Relaxed structures: SrHfN2

Films of SrHfN2 with (11-20) faces were cut to different thicknesses. Each has the bulk's composition, and bare surfaces. Indices refer to the conventional cell of the ordered crystal (R-3m). The in-plane lattice was held at the bulk's, and all atoms relaxed.

SrHfN2 (R-3m), relaxed in LDA (GPAW):
{"group": "R-3m", "cell": {"a": 3.293, "c": 17.467}, "sites": [["Hf", "3b", 0, 0, 0.5], ["N", "6c", 0, 0, 0.233], ["Sr", "3a", 0, 0, 0]]}

The (11-20) surface of SrHfN2 (R-3m), 4.9 Å film, relaxed in LDA (GPAW):
12
Lattice="6.1248 0.0001 0 -1.7702 5.4213 0 0 0 16.2928" pbc="T T F"
Sr -0.885 2.711 6.258
N 1.472 1.322 6.591
N 2.883 4.1 6.591
Hf 3.062 0 6.711
Sr 0 0 8.146
N 3.915 1.276 8.146
Hf 2.177 2.711 8.146
N 0.439 4.146 8.146
Hf 3.062 0 9.582
N 1.472 1.322 9.702
N 2.883 4.1 9.702
Sr -0.885 2.711 10.034

The (11-20) surface of SrHfN2 (R-3m), 6.6 Å film, relaxed in LDA (GPAW):
16
Lattice="6.1248 0.0001 0 -1.7702 5.4213 0 0 0 17.9391" pbc="T T F"
Sr -0.885 2.711 6.235
N 1.428 1.312 6.61
N 2.927 4.11 6.61
Hf 3.062 0 6.804
Hf 2.177 2.711 7.896
N 3.918 1.332 8.046
N 0.437 4.09 8.046
Sr 0 0 8.127
Sr -0.885 2.711 9.812
N 1.322 1.379 9.893
N 3.033 4.042 9.893
Hf 3.062 0 10.043
Hf 2.177 2.711 11.135
N 3.812 1.399 11.329
N 0.543 4.022 11.329
Sr 0 0 11.704

The (11-20) surface of SrHfN2 (R-3m), 8.2 Å film, relaxed in LDA (GPAW):
20
Lattice="6.1248 0.0001 0 -1.7702 5.4213 0 0 0 19.5855" pbc="T T F"
Sr -0.885 2.711 6.213
N 1.456 1.317 6.606
N 2.899 4.105 6.606
Hf 3.062 0 6.772
Sr 0 0 8.081
N 3.903 1.268 8.132
Hf 2.177 2.711 8.066
N 0.451 4.154 8.132
Hf 3.062 0 9.793
N 1.392 1.448 9.793
Sr -0.885 2.711 9.793
N 2.963 3.973 9.793
Sr 0 0 11.504
N 3.903 1.268 11.453
Hf 2.177 2.711 11.519
N 0.451 4.154 11.453
Hf 3.062 0 12.814
N 1.456 1.317 12.979
N 2.899 4.105 12.979
Sr -0.885 2.711 13.372

The (11-20) surface of SrHfN2 (R-3m), 9.9 Å film, relaxed in LDA (GPAW):
24
Lattice="6.1248 0.0001 0 -1.7702 5.4213 0 0 0 21.2319" pbc="T T F"
Sr -0.885 2.711 6.207
N 1.437 1.314 6.61
N 2.917 4.107 6.61
Hf 3.062 0 6.785
Hf 2.177 2.711 7.964
Sr 0 0 8.085
N 3.92 1.312 8.059
N 0.434 4.109 8.059
Sr -0.885 2.711 9.731
N 1.374 1.434 9.844
N 2.98 3.988 9.844
Hf 3.062 0 9.953
Hf 2.177 2.711 11.279
N 3.866 1.277 11.388
N 0.489 4.144 11.388
Sr 0 0 11.5
Sr -0.885 2.711 13.147
N 1.319 1.399 13.173
N 3.035 4.023 13.173
Hf 3.062 0 13.268
Hf 2.177 2.711 14.447
N 3.803 1.396 14.622
N 0.552 4.025 14.622
Sr 0 0 15.025
